Relaxed structures: TaNbNi

In TaNbNi, every Ta atom was replaced by Ti, Mo or Hf. Each began in the structure of TaNbNi, and the atoms and the lattice relaxed within its symmetry.

TaNbNi (Ima2), relaxed in PBEsol (our DFT code):
{"group": "Ima2", "cell": {"a": 4.815, "b": 6.162, "c": 6.161}, "sites": [["Nb", "4b", 0.25, 0.1574, 0.3168], ["Ni", "4a", 0, 0, 0.6589], ["Ta", "4b", 0.25, 0.6592, 0.4998]]}

TaNbNi (Ima2), relaxed in vdW-DF3-opt2 (Quantum ESPRESSO):
{"group": "Ima2", "cell": {"a": 4.835, "b": 6.183, "c": 6.182}, "sites": [["Nb", "4b", 0.25, 0.1572, 0.3165], ["Ni", "4a", 0, 0, 0.6589], ["Ta", "4b", 0.25, 0.659, 0.5]]}

TiNbNi (Ima2), relaxed in vdW-DF3-opt2 (Quantum ESPRESSO):
{"group": "Ima2", "cell": {"a": 4.831, "b": 6.082, "c": 6.085}, "sites": [["Nb", "4b", 0.25, 0.1545, 0.3145], ["Ni", "4a", 0, 0, 0.6615], ["Ti", "4b", 0.25, 0.6595, 0.4994]]}

MoNbNi (Ima2), relaxed in PBEsol (our DFT code):
{"group": "Ima2", "cell": {"a": 4.749, "b": 6.049, "c": 6.041}, "sites": [["Mo", "4b", 0.25, 0.6575, 0.5007], ["Nb", "4b", 0.25, 0.1578, 0.3151], ["Ni", "4a", 0, 0, 0.6596]]}

MoNbNi (Ima2), relaxed in vdW-DF3-opt2 (Quantum ESPRESSO):
{"group": "Ima2", "cell": {"a": 4.771, "b": 6.072, "c": 6.065}, "sites": [["Mo", "4b", 0.25, 0.657, 0.5012], ["Nb", "4b", 0.25, 0.1577, 0.3148], ["Ni", "4a", 0, 0, 0.6594]]}

HfNbNi (Ima2), relaxed in PBEsol (our DFT code):
{"group": "Ima2", "cell": {"a": 4.937, "b": 6.255, "c": 6.275}, "sites": [["Hf", "4b", 0.25, 0.6602, 0.4992], ["Nb", "4b", 0.25, 0.1588, 0.3192], ["Ni", "4a", 0, 0, 0.657]]}

HfNbNi (Ima2), relaxed in vdW-DF3-opt2 (Quantum ESPRESSO):
{"group": "Ima2", "cell": {"a": 4.956, "b": 6.271, "c": 6.292}, "sites": [["Hf", "4b", 0.25, 0.6603, 0.4992], ["Nb", "4b", 0.25, 0.1582, 0.3187], ["Ni", "4a", 0, 0, 0.6575]]}

HfNbNi (Ima2), held on the lattice of TaNbNi, relaxed in r2SCAN (our DFT code):
{"group": "Ima2", "cell": {"a": 4.851, "b": 6.196, "c": 6.196}, "sites": [["Hf", "4b", 0.25, 0.6601, 0.4995], ["Nb", "4b", 0.25, 0.1582, 0.3186], ["Ni", "4a", 0, 0, 0.6573]]}

HfNbNi (Ima2), held on the lattice of TaNbNi, relaxed in PBEsol (our DFT code):
{"group": "Ima2", "cell": {"a": 4.815, "b": 6.162, "c": 6.161}, "sites": [["Hf", "4b", 0.25, 0.66, 0.4998], ["Nb", "4b", 0.25, 0.1578, 0.3182], ["Ni", "4a", 0, 0, 0.6574]]}

HfNbNi (Ima2), held on the lattice of TaNbNi, relaxed in vdW-DF3-opt2 (Quantum ESPRESSO):
{"group": "Ima2", "cell": {"a": 4.835, "b": 6.183, "c": 6.182}, "sites": [["Hf", "4b", 0.25, 0.6601, 0.4997], ["Nb", "4b", 0.25, 0.1572, 0.3178], ["Ni", "4a", 0, 0, 0.6579]]}
